Relaxed structures: WMoO2S2

One point defect at a time was put into WMoO2S2: Mo vacancy; W vacancy. The perfect cell has 24 atoms. Its lattice was held, and the atoms relaxed.

A neutral Mo vacancy in WMoO2S2 (P-6m2), 24-atom cell, relaxed in PBE+D3(BJ):
23
Lattice="5.9414 0 0 -2.9707 5.1454 0 0 0 11.246" pbc="T T T"
O 3.008 1.75 0.634
O -0.039 1.736 0.812
Mo 3.024 4.943 0.867
O -1.5 3.846 1.53
O 1.729 3.795 1.532
S 1.496 2.325 3.903
S 4.456 2.326 3.903
S 0.01 4.918 3.895
S 2.984 4.932 3.893
W 0.006 1.484 5.544
W -1.475 4.053 5.536
W 1.492 4.054 5.534
W 2.977 1.478 5.551
S 1.486 2.34 7.18
S 4.465 2.34 7.186
S 0.009 4.906 7.195
S 2.978 4.911 7.188
O 2.856 2.67 9.721
O -0.033 2.907 9.917
O -1.81 4.761 10.585
O 1.611 4.814 10.665
Mo 1.527 2.976 10.941
Mo -1.627 2.831 11.177

A neutral W vacancy in WMoO2S2 (P-6m2), 24-atom cell, relaxed in PBE+D3(BJ):
{"group": "P-6m2", "cell": {"a": 5.941, "c": 11.246}, "sites": [["Mo", "1a", 0, 0, 0], ["Mo", "3j", 0, 0.5, 0], ["O", "2i", "2/3", "1/3", 0.1056], ["O", "6n", 0.1665, 0.333, 0.1058], ["S", "2g", 0, 0, 0.3562], ["S", "6n", 0.5078, 0.0157, 0.3566], ["W", "3k", 0.1686, 0.3371, 0.5]]}
